Relaxed structures: K2TeI2Br2

The Br and I atoms of K2TeI2Br2 were arranged in different patterns on the sites that they share. All patterns used one cell of 14 atoms with 8 of these sites, and the atoms and the lattice relaxed.

K2TeI2Br2 (Fmmm), relaxed in PBEsol (VASP):
{"group": "Fmmm", "cell": {"a": 8.733, "b": 10.084, "c": 12.041}, "sites": [["Br", "8i", 0, 0, 0.2291], ["I", "8h", 0, 0.2068, 0.5], ["K", "8f", 0.25, 0.25, 0.25], ["Te", "4a", 0, 0, 0]]}

K2TeI2Br2 (P42/mnm), unstable to distortion according to a learned potential, relaxed in PBEsol (VASP):
{"group": "P4_2/mnm", "cell": {"a": 7.913, "c": 8.754}, "sites": [["Br", "4f", 0.2457, 0.2457, 0], ["I", "4g", 0.2356, 0.2356, 0.5], ["K", "4d", 0, 0.5, 0.25], ["Te", "2a", 0, 0, 0]]}

K2TeI2Br2 (P42/mnm), unstable to distortion according to a learned potential, relaxed in r2SCAN (VASP):
{"group": "P4_2/mnm", "cell": {"a": 8.037, "c": 8.817}, "sites": [["Br", "4f", 0.2433, 0.2433, 0], ["I", "4g", 0.2375, 0.2375, 0.5], ["K", "4d", 0, 0.5, 0.25], ["Te", "2a", 0, 0, 0]]}

K2TeI2Br2 (Amm2), relaxed in PBEsol (VASP):
{"group": "Amm2", "cell": {"a": 8.722, "b": 11.288, "c": 11.198}, "sites": [["Br", "2a", 0, 0, 0.7471], ["Br", "2b", 0.5, 0, 0.2513], ["Br", "4e", 0.5, 0.2442, 0.4996], ["I", "2a", 0, 0, 0.2549], ["I", "2b", 0.5, 0, 0.7622], ["I", "4d", 0, 0.2388, 0.4991], ["K", "8f", 0.257, 0.2475, 0.2485], ["Te", "2a", 0, 0, 0.9935], ["Te", "2b", 0.5, 0, 0.4996]]}

K2TeI2Br2 (Amm2), relaxed in r2SCAN (VASP):
{"group": "Amm2", "cell": {"a": 8.789, "b": 11.466, "c": 11.365}, "sites": [["Br", "2a", 0, 0, 0.7492], ["Br", "2b", 0.5, 0, 0.2524], ["Br", "4e", 0.5, 0.242, 0.4998], ["I", "2a", 0, 0, 0.2529], ["I", "2b", 0.5, 0, 0.7598], ["I", "4d", 0, 0.2408, 0.4992], ["K", "8f", 0.2574, 0.2471, 0.2487], ["Te", "2a", 0, 0, 0.9935], ["Te", "2b", 0.5, 0, 0.4994]]}

K2TeI2Br2 (Pmmn), relaxed in PBEsol (VASP):
{"group": "Pmmn", "origin": 2, "cell": {"a": 7.973, "b": 8.668, "c": 7.906}, "sites": [["Br", "4f", 0.0016, 0.25, 0.4961], ["I", "4f", 0.009, 0.75, 0.0147], ["K", "4e", 0.25, 0.5007, 0.7112], ["Te", "2a", 0.25, 0.25, 0.2398]]}

K2TeI2Br2 (Pmmn), relaxed in r2SCAN (VASP):
{"group": "Pmmn", "origin": 2, "cell": {"a": 8.093, "b": 8.751, "c": 8.03}, "sites": [["Br", "4f", 0.0017, 0.25, 0.4953], ["I", "4f", 0.0058, 0.75, 0.0117], ["K", "4e", 0.25, 0.5005, 0.707], ["Te", "2a", 0.25, 0.25, 0.2395]]}
